Relaxed structures: Fe3Ni3Sb2As

In Fe3Ni3Sb2As, every Ni atom was replaced by Cu or Pt. Each began in the structure of Fe3Ni3Sb2As, and the atoms and the lattice relaxed within its symmetry.

Fe3Ni3Sb2As (P-6), spin-polarized, not the ground state, relaxed in r2SCAN+rVV10:
{"group": "P-6", "cell": {"a": 6.151, "c": 4.009}, "sites": [["As", "1f", "2/3", "1/3", 0.5], ["Fe", "3j", 0.471, 0.412, 0], ["Ni", "3k", 0.2561, 0.0224, 0.5], ["Sb", "1a", 0, 0, 0], ["Sb", "1d", "1/3", "2/3", 0.5]]}

Fe3Cu3Sb2As (P-6), spin-polarized, not the ground state, unstable to distortion according to a learned potential, relaxed in PBEsol:
{"group": "P-6", "cell": {"a": 6.276, "c": 4.065}, "sites": [["As", "1f", "2/3", "1/3", 0.5], ["Cu", "3k", 0.2549, 0.0234, 0.5], ["Fe", "3j", 0.4741, 0.3946, 0], ["Sb", "1a", 0, 0, 0], ["Sb", "1d", "1/3", "2/3", 0.5]]}

Fe3Cu3Sb2As (P-6), spin-polarized, not the ground state, unstable to distortion according to a learned potential, relaxed in r2SCAN+rVV10:
{"group": "P-6", "cell": {"a": 6.341, "c": 4.146}, "sites": [["As", "1f", "2/3", "1/3", 0.5], ["Cu", "3k", 0.2523, 0.0203, 0.5], ["Fe", "3j", 0.472, 0.3963, 0], ["Sb", "1a", 0, 0, 0], ["Sb", "1d", "1/3", "2/3", 0.5]]}

Fe3Cu3Sb2As (P-6), spin-polarized, not the ground state, unstable to distortion according to a learned potential, relaxed in HSE06:
{"group": "P-6", "cell": {"a": 6.471, "c": 4.171}, "sites": [["As", "1f", "2/3", "1/3", 0.5], ["Cu", "3k", 0.2528, 0.0181, 0.5], ["Fe", "3j", 0.4635, 0.3959, 0], ["Sb", "1a", 0, 0, 0], ["Sb", "1d", "1/3", "2/3", 0.5]]}

Fe3Pt3Sb2As (P-6), spin-polarized, unstable to distortion according to a learned potential, relaxed in r2SCAN:
{"group": "P-6", "cell": {"a": 6.636, "c": 4.157}, "sites": [["As", "1f", "2/3", "1/3", 0.5], ["Fe", "3j", 0.4747, 0.3849, 0], ["Pt", "3k", 0.2623, 0.0148, 0.5], ["Sb", "1a", 0, 0, 0], ["Sb", "1d", "1/3", "2/3", 0.5]]}

Fe3Pt3Sb2As (P-6), spin-polarized, unstable to distortion according to a learned potential, relaxed in PBEsol:
{"group": "P-6", "cell": {"a": 6.582, "c": 4.088}, "sites": [["As", "1f", "2/3", "1/3", 0.5], ["Fe", "3j", 0.4797, 0.3892, 0], ["Pt", "3k", 0.2651, 0.0178, 0.5], ["Sb", "1a", 0, 0, 0], ["Sb", "1d", "1/3", "2/3", 0.5]]}

Fe3Pt3Sb2As (P-6), spin-polarized, unstable to distortion according to a learned potential, relaxed in r2SCAN+rVV10:
{"group": "P-6", "cell": {"a": 6.609, "c": 4.133}, "sites": [["As", "1f", "2/3", "1/3", 0.5], ["Fe", "3j", 0.4739, 0.3861, 0], ["Pt", "3k", 0.2623, 0.0148, 0.5], ["Sb", "1a", 0, 0, 0], ["Sb", "1d", "1/3", "2/3", 0.5]]}

Fe3Pt3Sb2As (P-6), spin-polarized, unstable to distortion according to a learned potential, relaxed in HSE06:
{"group": "P-6", "cell": {"a": 6.641, "c": 4.156}, "sites": [["As", "1f", "2/3", "1/3", 0.5], ["Fe", "3j", 0.4664, 0.39, 0], ["Pt", "3k", 0.2584, 0.0112, 0.5], ["Sb", "1a", 0, 0, 0], ["Sb", "1d", "1/3", "2/3", 0.5]]}

Fe3Pt3Sb2As (P-6), held on the lattice of Fe3Ni3Sb2As, spin-polarized, relaxed in r2SCAN:
{"group": "P-6", "cell": {"a": 6.179, "c": 4.029}, "sites": [["As", "1f", "2/3", "1/3", 0.5], ["Fe", "3j", 0.4643, 0.4024, 0], ["Pt", "3k", 0.2613, 0.0176, 0.5], ["Sb", "1a", 0, 0, 0], ["Sb", "1d", "1/3", "2/3", 0.5]]}

Fe3Pt3Sb2As (P-6), held on the lattice of Fe3Ni3Sb2As, spin-polarized, relaxed in PBEsol:
{"group": "P-6", "cell": {"a": 6.109, "c": 3.875}, "sites": [["As", "1f", "2/3", "1/3", 0.5], ["Fe", "3j", 0.4487, 0.4095, 0], ["Pt", "3k", 0.2658, 0.0202, 0.5], ["Sb", "1a", 0, 0, 0], ["Sb", "1d", "1/3", "2/3", 0.5]]}

Fe3Pt3Sb2As (P-6), held on the lattice of Fe3Ni3Sb2As, spin-polarized, relaxed in r2SCAN+rVV10:
{"group": "P-6", "cell": {"a": 6.151, "c": 4.01}, "sites": [["As", "1f", "2/3", "1/3", 0.5], ["Fe", "3j", 0.4625, 0.4036, 0], ["Pt", "3k", 0.2615, 0.0178, 0.5], ["Sb", "1a", 0, 0, 0], ["Sb", "1d", "1/3", "2/3", 0.5]]}

Fe3Pt3Sb2As (P-6), held on the lattice of Fe3Ni3Sb2As, spin-polarized, relaxed in HSE06:
{"group": "P-6", "cell": {"a": 6.252, "c": 4.045}, "sites": [["As", "1f", "2/3", "1/3", 0.5], ["Fe", "3j", 0.4599, 0.4053, 0], ["Pt", "3k", 0.2595, 0.0163, 0.5], ["Sb", "1a", 0, 0, 0], ["Sb", "1d", "1/3", "2/3", 0.5]]}
